Relaxed structures: InAlO3

Biaxial strain was applied to InAlO3 in the (11-20) plane. Positive strain is tensile. The atoms and the rest of the lattice relaxed, so that the only stress is the imposed one.

InAlO3 (R32), -0.8% biaxial strain in the (11-20) plane, relaxed in PBEsol (VASP):
{"group": "C2", "cell": {"a": 8.921, "b": 5.226, "c": 5.395, "beta": 123.45}, "sites": [["Al", "4c", 0.1028, 0, 0.3101], ["In", "4c", 0.1073, 0.4989, 0.8243], ["O", "2a", 0, 0.7317, 0], ["O", "2b", 0, 0.8377, 0.5], ["O", "4c", 0.1352, 0.135, 0.9998], ["O", "4c", 0.1686, 0.3314, 0.4993]]}

InAlO3 (R32), +0.8% biaxial strain in the (11-20) plane, relaxed in PBEsol (VASP):
{"group": "C2", "cell": {"a": 9.065, "b": 5.158, "c": 5.482, "beta": 123.45}, "sites": [["Al", "4c", 0.1035, 0, 0.3086], ["In", "4c", 0.1079, 0.5011, 0.8215], ["O", "2a", 0, 0.7286, 0], ["O", "2b", 0, 0.8373, 0.5], ["O", "4c", 0.1348, 0.1349, 0.0002], ["O", "4c", 0.169, 0.331, 0.5007]]}

InAlO3 (R32), +1.6% biaxial strain in the (11-20) plane, relaxed in PBEsol (VASP):
{"group": "C2", "cell": {"a": 9.137, "b": 5.124, "c": 5.525, "beta": 123.45}, "sites": [["Al", "4c", 0.104, 0, 0.3078], ["In", "4c", 0.1083, 0.5022, 0.8202], ["O", "2a", 0, 0.7271, 0], ["O", "2b", 0, 0.8371, 0.5], ["O", "4c", 0.1346, 0.135, 0.0004], ["O", "4c", 0.1693, 0.3307, 0.5015]]}

InAlO3 (R32), +1.6% biaxial strain in the (11-20) plane, other dimensions held, relaxed in PBEsol (VASP):
{"group": "C2", "cell": {"a": 9.137, "b": 5.192, "c": 5.525, "beta": 123.45}, "sites": [["Al", "4c", 0.1035, 0.0001, 0.3081], ["In", "4c", 0.1079, 0.5012, 0.8212], ["O", "2a", 0, 0.7286, 0], ["O", "2b", 0, 0.8365, 0.5], ["O", "4c", 0.1348, 0.1351, 0.0002], ["O", "4c", 0.1688, 0.331, 0.5008]]}
